Tetragonal PtZn2Cu4 from first principles

This crystal was modelled from PtAu2Cu4 (I4/mmm) by replacing Au by Zn.

Structure relaxed by r2SCAN in a DFT program. Relaxed separately: the hybrid HSE06 and PBEsol.

Computing times, on virtual CPUs of a shared AMD EPYC server
Method | k-points | One run
r2SCAN | 9×9×9 | 54 s on 1 CPU
PBEsol | 9×9×9 | 34 s on 1 CPU
r2SCAN+SOC | 9×9×9 | 60 s on 2 CPUs
HSE06 | 7×7×7 | 33 s on 6 CPUs
One run is the wall time to compute the 7-atom cell from scratch, at fixed geometry with those k-points, plus any analysis of its bands, orbitals and charges, which differs between methods.

The resistivity is only the part that phonons cause in a perfect, ordered crystal, by the Boltzmann equation with harmonic phonons and no thermal expansion. In tests, half of 74 compounds measured 1.1 to 2 times r2SCAN's value, or 1.2 to 2.1 times PBEsol's, in part from their defects. A quarter measured more, carbides often several times as much, and a few about a third less than was computed. Spin-orbit coupling is left out, and can matter with Pt: in tests with Ta, W, Re, Ir and Pt, leaving it out put the resistivity 4 to 36% low. The mean over directions is the inverse of the mean conductivity, and is near a polycrystal's value. HSE06 tends to make a metal's bands too wide and its moments too large, so a GGA is often nearer to measurement. The density of states is a broadened average over interpolated bands, and can be 20% or more from the value at the Fermi level itself.

data_PtZn2Cu4
_symmetry_space_group_name_H-M 'I4/mmm'
_symmetry_Int_Tables_number 139
_cell_length_a 5.042
_cell_length_b 5.042
_cell_length_c 7.668
_cell_angle_alpha 90
_cell_angle_beta 90
_cell_angle_gamma 90
loop_
_atom_site_label
_atom_site_fract_x
_atom_site_fract_y
_atom_site_fract_z
Cu1 0.25 0.25 0.25
Pt1 0 0 0
Zn1 0 0.5 0

At 0 K, r2SCAN finds no imaginary vibration in a supercell of 56 atoms.

Property | r2SCAN | HSE06 | PBEsol
Formation energy (eV/atom) | −0.159 | −0.213 | −0.123
Volume per atom (Å³) | 13.93 | 14.40 | 13.74
Resistivity from phonons at 300 K (mean over directions), in μΩ cm | 5.86 | n/a | 5.51
Bulk modulus (GPa) | n/a | n/a | 149
Density of states at E_F (states/eV per atom) | 0.19 | 0.16 | 0.20

It has no band gap in r2SCAN. It has none in HSE06 either.